Monoclinic Pt2VPdGe2Si2 from first principles

This crystal was derived from PtNiGeSi (Pm; itself made from PtSi by substitution) by making a 1 + 1 superlattice of Ni and Pd (100) planes (on the ordered crystal's own axes), then replacing Ni by V.

How was it computed?
We optimised the atoms and lattice with plane-wave PBEsol in VASP, keeping the symmetry. We then ran PBE (GPAW) on the result. For comparison we relaxed it with the machine-learned potential MACE-MPA-0.

Computing times, on virtual CPUs of a shared server
Method | k-points | One run
PBEsol (VASP) | 10×7×6 | not given
PBE (GPAW) | 10×7×6 | 6.7 min on 8 CPUs
MACE-MPA-0 | n/a | under 1 s on 1 CPU
One run is the wall time to compute the 8-atom cell from scratch, at fixed geometry with those k-points, plus any analysis of its bands, orbitals and charges, which differs between methods.

The density of states is a broadened average over interpolated bands, and can be 20% or more from the value at the Fermi level itself. The spins were started parallel, and another order may lie lower.

Where are the atoms?
The crystal is monoclinic (Pm). Its primitive cell in extended XYZ format, in Å:
8
Lattice="0 0 3.421 5.6233 -0.0117 0 -0.0207 6.287 0" pbc="T T T"
Si 4.642 3.565 0
Si 0.934 2.757 1.711
Pd 2.846 4.307 1.711
V 0.015 5.048 1.711
Ge 1.724 5.771 0
Ge 3.846 0.436 1.711
Pt 2.774 1.971 0
Pt 0.007 1.257 0

What does the calculation predict?
Formation energy (eV/atom): PBEsol gives −0.483, MACE-MPA-0 gives −0.449
Spin moment per atom (μB): PBEsol gives 0.14, PBE gives 0.16
Volume per atom (Å³): PBEsol gives 15.12, MACE-MPA-0 gives 15.57
Bulk modulus (GPa): MACE-MPA-0 gives 150
Density of states at E_F (states/eV per atom): PBEsol gives 0.56, PBE gives 0.50

It has no band gap in PBEsol.

What is known of its stability?
At 0 K, MACE-MPA-0 finds no imaginary vibration in a supercell of 16 atoms.